Relaxed structures: HfGeO4

Shear strain was applied to HfGeO4 between [100] and [001]. The strain is the decrease of the right angle between them, in hundredths of a radian. Only the atoms relaxed in the strained cells.

HfGeO4 (I41/a), +2.25% shear strain between [100] and [001], relaxed in r2SCAN (VASP):
{"group": "P-1", "cell": {"a": 4.847, "b": 4.848, "c": 6.215, "alpha": 111.78, "beta": 112.95, "gamma": 90.0}, "sites": [["Ge", "2i", 0.3715, 0.1237, 0.2501], ["Hf", "2i", 0.1274, 0.3738, 0.75], ["O", "2i", 0.1187, 0.7745, 0.0861], ["O", "2i", 0.1877, 0.3811, 0.414], ["O", "2i", 0.2739, 0.9666, 0.5857], ["O", "2i", 0.4662, 0.3126, 0.0858]]}

HfGeO4 (I41/a), +2.25% shear strain between [100] and [001], relaxed in PBEsol (VASP):
{"group": "P-1", "cell": {"a": 4.843, "b": 4.843, "c": 6.196, "alpha": 111.83, "beta": 113.0, "gamma": 90.0}, "sites": [["Ge", "2i", 0.3715, 0.1235, 0.2501], ["Hf", "2i", 0.1273, 0.374, 0.75], ["O", "2i", 0.1167, 0.7731, 0.0837], ["O", "2i", 0.1887, 0.3831, 0.416], ["O", "2i", 0.2726, 0.9666, 0.5835], ["O", "2i", 0.4665, 0.3117, 0.084]]}

HfGeO4 (I41/a), +4.5% shear strain between [100] and [001], relaxed in r2SCAN (VASP):
{"group": "P-1", "cell": {"a": 4.847, "b": 4.848, "c": 6.169, "alpha": 110.78, "beta": 113.13, "gamma": 90.0}, "sites": [["Ge", "2i", 0.3681, 0.1225, 0.2504], ["Hf", "2i", 0.1297, 0.3725, 0.7499], ["O", "2i", 0.1181, 0.7756, 0.0864], ["O", "2i", 0.1877, 0.3817, 0.4139], ["O", "2i", 0.2743, 0.9669, 0.5856], ["O", "2i", 0.4661, 0.313, 0.086]]}

HfGeO4 (I41/a), +4.5% shear strain between [100] and [001], relaxed in PBEsol (VASP):
{"group": "P-1", "cell": {"a": 4.843, "b": 4.844, "c": 6.151, "alpha": 110.83, "beta": 113.18, "gamma": 90.0}, "sites": [["Ge", "2i", 0.368, 0.122, 0.2505], ["Hf", "2i", 0.1296, 0.3729, 0.75], ["O", "2i", 0.116, 0.7739, 0.0837], ["O", "2i", 0.1887, 0.3837, 0.4157], ["O", "2i", 0.2729, 0.9669, 0.5831], ["O", "2i", 0.4667, 0.312, 0.0844]]}

HfGeO4 (I41/a), +6.75% shear strain between [100] and [001], relaxed in r2SCAN (VASP):
{"group": "P-1", "cell": {"a": 4.847, "b": 4.85, "c": 6.125, "alpha": 109.77, "beta": 113.31, "gamma": 90.0}, "sites": [["Ge", "2i", 0.3646, 0.1213, 0.2509], ["Hf", "2i", 0.1321, 0.3712, 0.7498], ["O", "2i", 0.1172, 0.7768, 0.0867], ["O", "2i", 0.1877, 0.3827, 0.4137], ["O", "2i", 0.275, 0.9676, 0.5852], ["O", "2i", 0.4664, 0.3133, 0.0864]]}

HfGeO4 (I41/a), +6.75% shear strain between [100] and [001], relaxed in PBEsol (VASP):
{"group": "P-1", "cell": {"a": 4.843, "b": 4.845, "c": 6.107, "alpha": 109.82, "beta": 113.36, "gamma": 90.0}, "sites": [["Ge", "2i", 0.3645, 0.1206, 0.2511], ["Hf", "2i", 0.132, 0.3719, 0.75], ["O", "2i", 0.1152, 0.7749, 0.0838], ["O", "2i", 0.1888, 0.3847, 0.4155], ["O", "2i", 0.2734, 0.9676, 0.5825], ["O", "2i", 0.4671, 0.3122, 0.0851]]}
